NiPTe3 (R-3)

NiPTe3 was built from MnPTe3 (R-3; itself made from MnPSe3 by substitution) by replacing Mn by Ni.

The geometry is from rev-vdW-DF2 (VASP, 500 eV cutoff) under symmetry constraints.

Computing times, on virtual CPUs of a shared server
Method | k-points | One run
rev-vdW-DF2 (VASP) | 6×6×6 | 2 min on 8 CPUs
One run is the wall time to compute the 10-atom cell from scratch, at fixed geometry with those k-points, plus any analysis of its bands, orbitals and charges, which differs between methods.

A machine-learned potential finds that this structure, once disturbed, distorts and gains at least 12 meV per atom. The density of states is a broadened average over interpolated bands, and can be 20% or more from the value at the Fermi level itself. The properties listed below are for a state with no moment on Ni. The formation energy's elemental references include orthorhombic P.

Property | rev-vdW-DF2
Formation energy (eV/atom) | −0.014
Volume per atom (Å³) | 23.93
Density of states at E_F (states/eV per atom) | 0.71

It has no band gap in rev-vdW-DF2, and the states at the Fermi level are mainly Te p and Ni d.

Trigonal, R-3 (No. 148, hexagonal axes), with a = 6.905 Å, c = 17.387 Å
P 6c (0, 0, 0.4365)
Ni 6c (0, 0, 0.1619)
Te 18f (0.3264, 0.0504, 0.2527)